Relaxed structures: Zr2TiS3Se3

In a sheet of Zr2TiS3Se3, one Zr atom in 6 (next to 3 S and 3 Se) was replaced by Sc, Sn or Ta. All runs used one cell of 27 atoms, in which the atoms and the in-plane lattice relaxed.

A sheet of Zr2TiS3Se3, relaxed in r2SCAN:
27
Lattice="-5.5114 9.5351 0 -5.5114 -9.5351 0 0 0 16.2409" pbc="T T F"
Se -9.186 -1.096 6.498
Se -5.511 -1.096 6.498
Se -1.837 -1.096 6.498
S -7.349 -4.335 6.743
S -3.674 -4.335 6.743
S -5.511 5.2 6.743
S -5.511 -7.29 6.763
S -7.349 2.245 6.763
S -3.674 2.245 6.763
Zr -5.511 -9.471 8.052
Ti -7.349 -6.337 8.121
Ti -3.674 -6.337 8.121
Zr -7.349 0.064 8.052
Zr -3.674 0.064 8.052
Ti -5.511 3.198 8.121
Zr -5.511 -3.273 8.158
Zr -7.349 6.262 8.158
Zr -3.674 6.262 8.158
S -5.511 -5.41 9.503
S -7.349 4.125 9.503
S -3.674 4.125 9.503
Se -7.349 -2.093 9.724
Se -3.674 -2.093 9.724
Se -9.186 1.164 9.671
Se -5.511 1.164 9.671
Se -1.837 1.164 9.671
Se -5.511 7.442 9.724

A sheet of Zr2TiS3Se3, relaxed in PBEsol:
27
Lattice="-5.4162 9.3709 0 -5.4162 -9.3709 0 0 0 16.2409" pbc="T T F"
Se -9.027 -1.087 6.479
Se -5.416 -1.087 6.479
Se -1.805 -1.087 6.479
S -7.222 -4.249 6.737
S -3.611 -4.249 6.737
S -5.416 5.122 6.737
S -5.416 -7.155 6.751
S -7.222 2.216 6.751
S -3.611 2.216 6.751
Zr -5.416 -9.316 8.042
Zr -7.222 0.054 8.042
Zr -3.611 0.054 8.042
Ti -7.222 -6.237 8.118
Ti -3.611 -6.237 8.118
Ti -5.416 3.134 8.118
Zr -5.416 -3.225 8.167
Zr -7.222 6.146 8.167
Zr -3.611 6.146 8.167
S -5.416 -5.325 9.517
S -7.222 4.046 9.517
S -3.611 4.046 9.517
Se -7.222 -2.034 9.743
Se -3.611 -2.034 9.743
Se -9.027 1.145 9.679
Se -5.416 1.145 9.679
Se -1.805 1.145 9.679
Se -5.416 7.337 9.743

A sheet of Zr2TiS3Se3, relaxed in r2SCAN+rVV10:
27
Lattice="-5.4881 9.4936 0 -5.4881 -9.4936 0 0 0 16.2409" pbc="T T F"
Se -9.147 -1.09 6.494
Se -5.488 -1.09 6.494
Se -1.829 -1.09 6.494
S -7.317 -4.316 6.737
S -3.659 -4.316 6.737
S -5.488 5.178 6.737
S -5.488 -7.258 6.76
S -7.317 2.236 6.76
S -3.659 2.236 6.76
Zr -5.488 -9.432 8.055
Ti -7.317 -6.311 8.122
Ti -3.659 -6.311 8.122
Zr -7.317 0.062 8.055
Zr -3.659 0.062 8.055
Ti -5.488 3.183 8.122
Zr -5.488 -3.258 8.155
Zr -7.317 6.236 8.155
Zr -3.659 6.236 8.155
S -5.488 -5.386 9.508
S -7.317 4.108 9.508
S -3.659 4.108 9.508
Se -7.317 -2.083 9.728
Se -3.659 -2.083 9.728
Se -9.147 1.159 9.676
Se -5.488 1.159 9.676
Se -1.829 1.159 9.676
Se -5.488 7.41 9.728

Sc substituting for Zr (next to 3 S and 3 Se) in a sheet of Zr2TiS3Se3, 1 in 6, relaxed in r2SCAN:
27
Lattice="-5.4757 9.4935 0 -5.4757 -9.4935 0 0 0 16.2409" pbc="T T F"
Se -9.132 -1.099 6.493
Se -5.476 -1.07 6.483
Se -1.82 -1.099 6.493
S -7.309 -4.33 6.732
S -3.642 -4.33 6.732
S -5.476 5.188 6.738
S -5.476 -7.265 6.752
S -7.3 2.23 6.755
S -3.652 2.23 6.755
Zr -5.476 -9.424 8.072
Ti -7.271 -6.263 8.122
Ti -3.68 -6.263 8.122
Sc -5.476 -3.238 8.129
Zr -7.295 0.047 8.058
Zr -3.656 0.047 8.058
Ti -5.476 3.173 8.055
Zr -7.327 6.224 8.174
Zr -3.625 6.224 8.174
S -5.476 -5.392 9.501
S -7.302 4.092 9.513
S -3.649 4.092 9.513
Se -7.299 -2.075 9.731
Se -3.652 -2.075 9.731
Se -9.125 1.153 9.691
Se -5.476 1.168 9.687
Se -1.827 1.153 9.691
Se -5.476 7.408 9.744

Sc substituting for Zr (next to 3 S and 3 Se) in a sheet of Zr2TiS3Se3, 1 in 6, relaxed in PBEsol:
27
Lattice="-5.3763 9.3276 0 -5.3763 -9.3276 0 0 0 16.2409" pbc="T T F"
Se -8.967 -1.093 6.479
Se -5.376 -1.067 6.466
Se -1.785 -1.093 6.479
S -5.376 -7.135 6.738
S -7.175 -4.247 6.723
S -3.578 -4.247 6.723
S -7.171 2.196 6.74
S -3.582 2.196 6.74
S -5.376 5.108 6.73
Zr -7.164 0.048 8.05
Zr -3.589 0.048 8.05
Zr -5.376 -9.258 8.068
Ti -7.142 -6.157 8.118
Ti -3.61 -6.157 8.118
Sc -5.376 -3.182 8.133
Ti -5.376 3.12 8.056
Zr -7.192 6.118 8.181
Zr -3.561 6.118 8.181
S -5.376 -5.303 9.511
S -7.167 4.008 9.523
S -3.585 4.008 9.523
Se -8.957 1.13 9.704
Se -5.376 1.147 9.697
Se -1.795 1.13 9.704
Se -7.16 -2.027 9.751
Se -3.592 -2.027 9.751
Se -5.376 7.291 9.766

Sc substituting for Zr (next to 3 S and 3 Se) in a sheet of Zr2TiS3Se3, 1 in 6, relaxed in r2SCAN+rVV10:
27
Lattice="-5.4505 9.4518 0 -5.4505 -9.4518 0 0 0 16.2409" pbc="T T F"
Se -9.09 -1.094 6.489
Se -5.451 -1.069 6.479
Se -1.811 -1.094 6.489
S -5.451 -7.234 6.747
S -7.275 -4.311 6.725
S -3.626 -4.311 6.725
S -5.451 5.166 6.731
S -7.266 2.22 6.75
S -3.635 2.22 6.75
Zr -5.451 -9.381 8.075
Ti -7.239 -6.235 8.122
Ti -3.662 -6.235 8.122
Sc -5.451 -3.223 8.128
Zr -7.262 0.046 8.06
Zr -3.639 0.046 8.06
Ti -5.451 3.159 8.058
Zr -7.292 6.2 8.171
Zr -3.609 6.2 8.171
S -5.451 -5.367 9.506
S -7.269 4.074 9.517
S -3.632 4.074 9.517
Se -7.264 -2.066 9.736
Se -3.637 -2.066 9.736
Se -9.082 1.147 9.697
Se -1.819 1.147 9.697
Se -5.451 1.164 9.692
Se -5.451 7.374 9.749

Sn substituting for Zr (next to 3 S and 3 Se) in a sheet of Zr2TiS3Se3, 1 in 6, relaxed in r2SCAN:
27
Lattice="-5.5259 9.5448 0 -5.5259 -9.5448 0 0 0 16.2409" pbc="T T F"
Se -9.216 -1.102 6.481
Se -5.526 -1.112 6.521
Se -1.836 -1.102 6.481
S -5.526 -7.329 6.739
S -5.526 5.164 6.732
S -7.319 -4.33 6.776
S -3.733 -4.33 6.776
S -7.392 2.259 6.753
S -3.66 2.259 6.753
Zr -7.369 0.108 8.015
Zr -3.683 0.108 8.015
Zr -5.526 -9.528 8.06
Ti -3.702 -6.393 8.065
Ti -1.824 3.151 8.065
Zr -7.379 6.261 8.103
Zr -3.673 6.261 8.103
Ti -5.526 3.274 8.242
Sn -5.526 -3.209 8.315
S -5.526 -5.439 9.503
S -7.353 4.133 9.5
S -3.699 4.133 9.5
Se -5.526 1.126 9.657
Se -9.215 1.176 9.664
Se -1.837 1.176 9.664
Se -5.526 7.439 9.701
Se -7.444 -2.076 9.758
Se -3.608 -2.076 9.758

Sn substituting for Zr (next to 3 S and 3 Se) in a sheet of Zr2TiS3Se3, 1 in 6, relaxed in PBEsol:
27
Lattice="-5.3913 9.4211 0 -5.3913 -9.4211 0 0 0 16.2409" pbc="T T F"
Se -8.989 -1.113 6.461
Se -5.391 -1.135 6.548
Se -1.794 -1.113 6.461
S -5.391 -7.239 6.705
S -7.18 2.226 6.705
S -3.602 2.226 6.705
S -5.391 5.114 6.702
S -7.14 -4.278 6.785
S -3.642 -4.278 6.785
Zr -5.391 -9.382 8.035
Zr -7.195 0.122 8.015
Zr -3.588 0.122 8.015
Ti -8.984 3.126 8.049
Ti -1.798 3.126 8.049
Ti -5.391 3.211 8.14
Zr -7.191 6.167 8.124
Zr -3.592 6.167 8.124
Sn -5.391 -3.165 8.415
S -5.391 -5.44 9.516
S -7.174 4.055 9.497
S -3.609 4.055 9.497
Se -5.391 1.125 9.676
Se -8.994 1.157 9.682
Se -1.789 1.157 9.682
Se -5.391 7.375 9.732
Se -7.328 -1.984 9.799
Se -3.454 -1.984 9.799

Sn substituting for Zr (next to 3 S and 3 Se) in a sheet of Zr2TiS3Se3, 1 in 6, relaxed in r2SCAN+rVV10:
27
Lattice="-5.5004 9.5026 0 -5.5004 -9.5026 0 0 0 16.2409" pbc="T T F"
Se -9.174 -1.097 6.477
Se -5.5 -1.107 6.513
Se -1.827 -1.097 6.477
S -5.5 -7.296 6.737
S -7.357 2.25 6.748
S -3.644 2.25 6.748
S -5.5 5.14 6.725
S -7.282 -4.31 6.769
S -3.719 -4.31 6.769
Zr -7.334 0.104 8.017
Zr -3.667 0.104 8.017
Zr -5.5 -9.486 8.061
Ti -9.184 3.137 8.069
Ti -1.817 3.137 8.069
Zr -7.346 6.234 8.101
Zr -3.655 6.234 8.101
Ti -5.5 3.257 8.236
Sn -5.5 -3.192 8.315
S -5.5 -5.414 9.508
S -7.319 4.114 9.505
S -3.681 4.114 9.505
Se -5.5 1.117 9.662
Se -9.171 1.171 9.67
Se -1.829 1.171 9.67
Se -5.5 7.405 9.704
Se -7.413 -2.064 9.763
Se -3.588 -2.064 9.763

Ta substituting for Zr (next to 3 S and 3 Se) in a sheet of Zr2TiS3Se3, 1 in 6, spin-polarized, relaxed in r2SCAN:
27
Lattice="-5.4676 9.4541 0 -5.4676 -9.4541 0 0 0 16.2409" pbc="T T F"
Se -5.468 -1.159 6.518
Se -9.111 -1.095 6.474
Se -1.824 -1.095 6.474
S -7.305 2.236 6.73
S -3.63 2.236 6.73
S -5.468 5.159 6.713
S -5.468 -7.205 6.755
S -7.188 -4.235 6.765
S -3.747 -4.235 6.765
Zr -5.468 -9.354 8.033
Zr -7.261 0.055 8.023
Zr -3.674 0.055 8.023
Ti -9.042 3.133 8.098
Ti -1.893 3.133 8.098
Zr -7.287 6.231 8.14
Zr -3.648 6.231 8.14
Ti -5.468 3.214 8.167
Ta -5.468 -3.39 8.255
S -7.286 4.105 9.519
S -3.649 4.105 9.519
S -5.468 -5.285 9.58
Se -7.236 -2.112 9.709
Se -3.7 -2.112 9.709
Se -5.468 1.124 9.68
Se -9.107 1.165 9.679
Se -1.828 1.165 9.679
Se -5.468 7.381 9.728

Ta substituting for Zr (next to 3 S and 3 Se) in a sheet of Zr2TiS3Se3, 1 in 6, spin-polarized, relaxed in PBEsol:
27
Lattice="-5.3598 9.2467 0 -5.3598 -9.2467 0 0 0 16.2409" pbc="T T F"
Se -8.933 -1.082 6.451
Se -5.36 -1.113 6.483
Se -1.786 -1.082 6.451
S -5.36 -7.043 6.737
S -7.051 -4.139 6.732
S -3.669 -4.139 6.732
S -7.166 2.199 6.718
S -3.553 2.199 6.718
S -5.36 5.029 6.695
Zr -5.36 -9.166 8.043
Zr -7.115 0.048 8.037
Zr -3.604 0.048 8.037
Ti -8.876 3.059 8.094
Ti -1.843 3.059 8.094
Zr -7.152 6.101 8.135
Zr -3.567 6.101 8.135
Ta -5.36 -3.307 8.227
Ti -5.36 3.157 8.169
S -7.138 4 9.536
S -3.581 4 9.536
S -5.36 -5.175 9.592
Se -7.104 -2.059 9.735
Se -3.615 -2.059 9.735
Se -5.36 1.077 9.714
Se -8.933 1.154 9.705
Se -1.787 1.154 9.705
Se -5.36 7.225 9.754

Ta substituting for Zr (next to 3 S and 3 Se) in a sheet of Zr2TiS3Se3, 1 in 6, spin-polarized, relaxed in r2SCAN+rVV10:
27
Lattice="-5.4427 9.4099 0 -5.4427 -9.4099 0 0 0 16.2409" pbc="T T F"
Se -5.443 -1.154 6.514
Se -9.069 -1.091 6.469
Se -1.817 -1.091 6.469
S -5.443 -7.171 6.75
S -7.275 2.225 6.726
S -3.611 2.225 6.726
S -5.443 5.133 6.705
S -7.157 -4.216 6.757
S -3.729 -4.216 6.757
Zr -5.443 -9.312 8.034
Zr -7.228 0.054 8.029
Zr -3.658 0.054 8.029
Ti -9.003 3.119 8.101
Ti -1.883 3.119 8.101
Zr -7.255 6.205 8.138
Zr -3.631 6.205 8.138
Ta -5.443 -3.369 8.246
Ti -5.443 3.2 8.164
S -7.253 4.086 9.523
S -3.633 4.086 9.523
S -5.443 -5.26 9.581
Se -7.204 -2.103 9.714
Se -3.681 -2.103 9.714
Se -5.443 1.116 9.689
Se -9.066 1.16 9.685
Se -1.819 1.16 9.685
Se -5.443 7.347 9.734
